Relaxed structures: InGaAs2

Films of InGaAs2 with (11-20) faces were cut to different thicknesses. Each has the bulk's composition, and bare surfaces. Indices refer to the conventional cell of the ordered crystal (R3m). On the cubic axes of the simpler crystal in which Ga and In aren't told apart, (11-20) is of the type {110}. The in-plane lattice was held at the bulk's, and all atoms relaxed.

The (11-20) surface of InGaAs2 (R3m), 4.2 Å film, relaxed in PBE (GPAW):
8
Lattice="7.3289 -0.0009 0 -2.4326 6.8982 0 0 0 15.1115" pbc="T T F"
As 3.394 0.068 6.144
As 6.018 3.635 6.339
Ga -1.017 5.943 7.23
In 3.838 2.424 7.266
In 2.622 5.874 7.846
Ga 0.2 2.494 7.881
As 7.234 0.186 8.773
As 2.178 3.517 8.967

The (11-20) surface of InGaAs2 (R3m), 6.3 Å film, relaxed in PBE (GPAW):
12
Lattice="7.3289 -0.0009 0 -2.4326 6.8982 0 0 0 17.223" pbc="T T F"
As 1.152 6.804 6.176
As -1.096 3.506 6.346
In 3.84 2.455 6.814
Ga -1.019 5.919 6.956
As 7.226 0.176 8.611
Ga -0.218 2.763 8.611
As 2.195 3.517 8.611
In 2.219 6.184 8.611
Ga -1.019 5.919 10.267
In 3.84 2.455 10.409
As -1.096 3.506 10.877
As 1.152 6.804 11.047

The (11-20) surface of InGaAs2 (R3m), 8.4 Å film, relaxed in PBE (GPAW):
16
Lattice="7.3289 -0.0009 0 -2.4326 6.8982 0 0 0 19.3344" pbc="T T F"
As 1.132 6.819 6.092
As -1.098 3.503 6.385
In 3.877 2.402 6.951
Ga -0.959 5.902 7.049
In 2.334 6.113 8.386
Ga -0.122 2.688 8.548
As -0.044 0.131 8.662
As 2.256 3.482 8.711
As 3.472 0.033 10.623
As -1.261 3.58 10.673
Ga -1.338 6.138 10.786
In 3.55 2.664 10.948
Ga 0.258 2.452 12.285
In 2.661 5.851 12.383
As 0.119 0.054 12.95
As 2.348 3.37 13.242
